Monoclinic Cd4SSeTe2 from first principles

The starting structure is that of CdS (F-43m), with 1/2 of the S replaced by Te and 1/4 of the S replaced by Se in one ordered arrangement.

How was it computed?
Structure relaxed by PBE in the program ABINIT. Also run on that structure: the hybrid HSE06@PBE (GPAW). Relaxed separately: the machine-learned potential MACE-MPA-0.

Computing times, on virtual CPUs of a shared server
Method | k-points | One run
PBE (ABINIT) | 4×6×3 | not given
GLLB-SC (GPAW) | 4×6×3 | 69 s on 4 CPUs
HSE06@PBE (GPAW) | 2×3×2 | 96 s on 2 CPUs
MACE-MPA-0 | n/a | under 1 s on 1 CPU
One run is the wall time to compute the 8-atom cell from scratch, at fixed geometry with those k-points, plus any analysis of its bands, orbitals and charges, which differs between methods.

Spin-orbit coupling is left out of the properties listed below, though the crystal holds Te. The formation energy's elemental references include the S8 molecule.

Where are the atoms?
data_Cd4SSeTe2
_symmetry_space_group_name_H-M 'Pm'
_symmetry_Int_Tables_number 6
_cell_length_a 6.305
_cell_length_b 4.485
_cell_length_c 8.995
_cell_angle_alpha 90
_cell_angle_beta 90.03
_cell_angle_gamma 90
loop_
_atom_site_label
_atom_site_fract_x
_atom_site_fract_y
_atom_site_fract_z
S1 0.7491 0 0.2591
Se1 0.2499 0.5 0.486
Cd1 0.9769 0 0.0213
Cd2 0.4777 0.5 0.7367
Cd3 0.01 0 0.4819
Cd4 0.5318 0.5 0.2602
Te1 0.2518 0.5 0.0105
Te2 0.7527 0 0.7442

What does the calculation predict?
Band gap (eV): PBE gives 0.32, HSE06@PBE gives 1.00
Formation energy (eV/atom): PBE gives −0.532, MACE-MPA-0 gives −0.548
Volume per atom (Å³): PBE gives 31.79, MACE-MPA-0 gives 32.12
Bulk modulus (GPa): MACE-MPA-0 gives 38

In PBE the gap is nearly direct; the valence edge is mainly Te p.

What is known of its stability?
At 0 K, MACE-MPA-0 finds no imaginary vibration in a supercell of 64 atoms.